Crystal record: SmFe9Zn2 (P63/mmc)

The starting structure is that of Mg2DyCu9 (P63/mmc), with Dy replaced by Sm, Cu replaced by Fe, and Mg replaced by Zn.

VASP relaxed the atoms and the lattice in PBE, with PBE PAW potentials (Fe_pv, Zn, Sm_3), a 520 eV cutoff, Gaussian smearing of 0.1 eV and 6×6×2 k-points along the computed cell's own vectors. The spins are collinear and spin–orbit coupling is left out, so no moment has an orbital part. An atom's moment is the part within a sphere round it, so the atoms' moments needn't add up to the cell's. In a test, such moments on V to Ni lay typically 0.2 to 0.4 μB from measured ordered moments.

Computing times, on virtual CPUs of a shared Intel Xeon server
Method | k-points | Work | Runs | Total CPU time
PBE (VASP) | 6×6×2 | 1 cell of 24 atoms, relaxed | 2 | 2.2 h
A total includes any relaxation, mostly from another method's geometry, and further runs for band edges, spin states, other properties or references, whose cells and meshes can differ.

The 4f electrons of Sm are frozen in the core, as in Sm³⁺, so no computed moment includes theirs. By Hund's rules the free ion has 0.71 μB, from spin and orbit together, and a crystal's field can lower that. The PBE formation energy is against the pure elements, each relaxed by the same method, and has no fitted corrections. In a test on known compounds, such values lay typically 0.05 eV per atom from measured enthalpies, and over 0.18 in one case of ten.

The crystal is hexagonal, P63/mmc (No. 194), with a = 4.940 Å, c = 15.523 Å. These and the sites are of the conventional cell, and the computed one has 24 atoms.

Element | Site | Position | Spin moment in PBE, without the 4f electrons of Sm (μB)
Fe | 12k | 0.1691, 0.3382, 0.1187 | 2.16
Fe | 2b | 0, 0, 1/4 | 2.31
Fe | 2a | 0, 0, 0 | 1.62
Fe | 2c | 1/3, 2/3, 1/4 | 2.33
Zn | 4f | 2/3, 1/3, 0.0349 | −0.07
Sm | 2d | 2/3, 1/3, 1/4 | −0.22

Net spin moment of the 24-atom cell, without the 4f electrons of Sm: PBE gives 36.99 μB
Formation energy: PBE gives 0.081 eV/atom
Volume: PBE gives 13.67 Å³ per atom

In PBE the state given has parallel spins, and no gap or one of under 0.1 eV. Its spins started with sizes of 3 μB on Fe. The crystal was relaxed from a start with parallel spins. No other order was tried, so the true one is left open. The relaxation kept the symmetry of the atoms and their starting spins. Any distortions of under 0.02 Å were then averaged out.

As the formation energy is positive, the crystal is unstable against its elements in this method.